Relaxed structures: Sr2ScNbO6

In Sr2ScNbO6, every Sr atom was replaced by Ca, Ba or Pb. Each began in the structure of Sr2ScNbO6, and the atoms and the lattice relaxed within its symmetry.

Ba2ScNbO6 (Pmm2), relaxed in PBEsol (VASP):
{"group": "Pmm2", "cell": {"a": 4.092, "b": 8.25, "c": 4.14}, "sites": [["Ba", "2h", 0.5, 0.2695, 0.4205], ["Nb", "1a", 0, 0, 0.8995], ["O", "1a", 0, 0, 0.4406], ["O", "1b", 0, 0.5, 0.4298], ["O", "1c", 0.5, 0, 0.9326], ["O", "1d", 0.5, 0.5, 0.9275], ["O", "2g", 0, 0.2341, 0.9405], ["Sc", "1b", 0, 0.5, 0.9281]]}

Ca2ScNbO6 (Pmm2), held on the lattice of Sr2ScNbO6, relaxed in PBEsol (VASP):
{"group": "Pmm2", "cell": {"a": 4.025, "b": 8.079, "c": 4.071}, "sites": [["Ca", "2h", 0.5, 0.2862, 0.3218], ["Nb", "1a", 0, 0, 0.9286], ["O", "1a", 0, 0, 0.4755], ["O", "1b", 0, 0.5, 0.4156], ["O", "1c", 0.5, 0, 0.0026], ["O", "1d", 0.5, 0.5, 0.9358], ["O", "2g", 0, 0.2387, 0.9899], ["Sc", "1b", 0, 0.5, 0.8984]]}
